Relaxed structures: LiSr3TaO6

In LiSr3TaO6, one Li atom in 4 was replaced by Mg or Cd. All runs used one cell of 44 atoms, in which the atoms and the lattice relaxed.

LiSr3TaO6 (R-3c), relaxed in r2SCAN+D3(BJ)-ATM:
{"group": "R-3c", "cell": {"a": 9.783, "c": 11.136}, "sites": [["Li", "6a", 0, 0, 0.25], ["O", "36f", 0.0244, 0.1762, 0.8954], ["Sr", "18e", 0, 0.3527, 0.75], ["Ta", "6b", 0, 0, 0]]}

Mg substituting for Li in LiSr3TaO6 (R-3c), 1 in 4, spin-polarized, relaxed in r2SCAN:
{"group": "R32", "cell": {"a": 9.82, "c": 22.318}, "sites": [["Li", "3a", 0, 0, 0], ["Li", "6c", 0, 0, 0.2453], ["Mg", "3b", 0, 0, 0.5], ["O", "18f", 0.0213, 0.8459, 0.9277], ["O", "18f", 0.0215, 0.1737, 0.1778], ["O", "18f", 0.0231, 0.8528, 0.4314], ["O", "18f", 0.0232, 0.177, 0.6762], ["Sr", "9d", 0, 0.6475, 0], ["Sr", "9e", 0, 0.6437, 0.5], ["Sr", "18f", 0.0012, 0.354, 0.7505], ["Ta", "6c", 0, 0, 0.1243], ["Ta", "6c", 0, 0, 0.3726]]}

Mg substituting for Li in LiSr3TaO6 (R-3c), 1 in 4, spin-polarized, relaxed in PBEsol:
{"group": "R32", "cell": {"a": 9.755, "c": 22.229}, "sites": [["Li", "3a", 0, 0, 0], ["Li", "6c", 0, 0, 0.2454], ["Mg", "3b", 0, 0, 0.5], ["O", "18f", 0.0219, 0.8453, 0.9279], ["O", "18f", 0.022, 0.175, 0.1779], ["O", "18f", 0.0232, 0.8518, 0.4313], ["O", "18f", 0.0236, 0.1782, 0.6765], ["Sr", "9d", 0, 0.6476, 0], ["Sr", "9e", 0, 0.6436, 0.5], ["Sr", "18f", 0.0011, 0.3542, 0.7506], ["Ta", "6c", 0, 0, 0.1243], ["Ta", "6c", 0, 0, 0.3724]]}

Mg substituting for Li in LiSr3TaO6 (R-3c), 1 in 4, spin-polarized, relaxed in r2SCAN+D3(BJ)-ATM:
{"group": "R32", "cell": {"a": 9.791, "c": 22.242}, "sites": [["Li", "3a", 0, 0, 0], ["Li", "6c", 0, 0, 0.2455], ["Mg", "3b", 0, 0, 0.5], ["O", "18f", 0.0214, 0.8457, 0.9279], ["O", "18f", 0.0216, 0.174, 0.1779], ["O", "18f", 0.0229, 0.8524, 0.4314], ["O", "18f", 0.0231, 0.1771, 0.6765], ["Sr", "9d", 0, 0.6469, 0], ["Sr", "9e", 0, 0.6432, 0.5], ["Sr", "18f", 0.0011, 0.3546, 0.7505], ["Ta", "6c", 0, 0, 0.1243], ["Ta", "6c", 0, 0, 0.3724]]}

Cd substituting for Li in LiSr3TaO6 (R-3c), 1 in 4, spin-polarized, relaxed in r2SCAN:
{"group": "R32", "cell": {"a": 9.809, "c": 22.913}, "sites": [["Cd", "3b", 0, 0, 0.5], ["Li", "3a", 0, 0, 0], ["Li", "6c", 0, 0, 0.2438], ["O", "18f", 0.02, 0.8419, 0.4193], ["O", "18f", 0.0235, 0.1764, 0.6807], ["O", "18f", 0.0275, 0.1773, 0.1759], ["O", "18f", 0.0297, 0.852, 0.9263], ["Sr", "9d", 0, 0.6546, 0], ["Sr", "9e", 0, 0.6481, 0.5], ["Sr", "18f", 0.0045, 0.3541, 0.2493], ["Ta", "6c", 0, 0, 0.1238], ["Ta", "6c", 0, 0, 0.3671]]}

Cd substituting for Li in LiSr3TaO6 (R-3c), 1 in 4, spin-polarized, relaxed in PBEsol:
{"group": "R32", "cell": {"a": 9.747, "c": 22.794}, "sites": [["Cd", "3b", 0, 0, 0.5], ["Li", "3a", 0, 0, 0], ["Li", "6c", 0, 0, 0.2442], ["O", "18f", 0.0205, 0.8411, 0.4197], ["O", "18f", 0.0241, 0.1777, 0.6807], ["O", "18f", 0.0277, 0.1784, 0.1762], ["O", "18f", 0.0301, 0.8512, 0.9265], ["Sr", "9d", 0, 0.6545, 0], ["Sr", "9e", 0, 0.6481, 0.5], ["Sr", "18f", 0.0043, 0.3542, 0.2492], ["Ta", "6c", 0, 0, 0.1239], ["Ta", "6c", 0, 0, 0.3674]]}

Cd substituting for Li in LiSr3TaO6 (R-3c), 1 in 4, spin-polarized, relaxed in r2SCAN+D3(BJ)-ATM:
{"group": "R32", "cell": {"a": 9.779, "c": 22.841}, "sites": [["Cd", "3b", 0, 0, 0.5], ["Li", "3a", 0, 0, 0], ["Li", "6c", 0, 0, 0.244], ["O", "18f", 0.02, 0.8417, 0.4195], ["O", "18f", 0.0234, 0.1767, 0.6808], ["O", "18f", 0.0271, 0.1774, 0.1761], ["O", "18f", 0.0293, 0.8515, 0.9265], ["Sr", "9d", 0, 0.6541, 0], ["Sr", "9e", 0, 0.6476, 0.5], ["Sr", "18f", 0.0043, 0.3546, 0.2493], ["Ta", "6c", 0, 0, 0.1239], ["Ta", "6c", 0, 0, 0.3671]]}
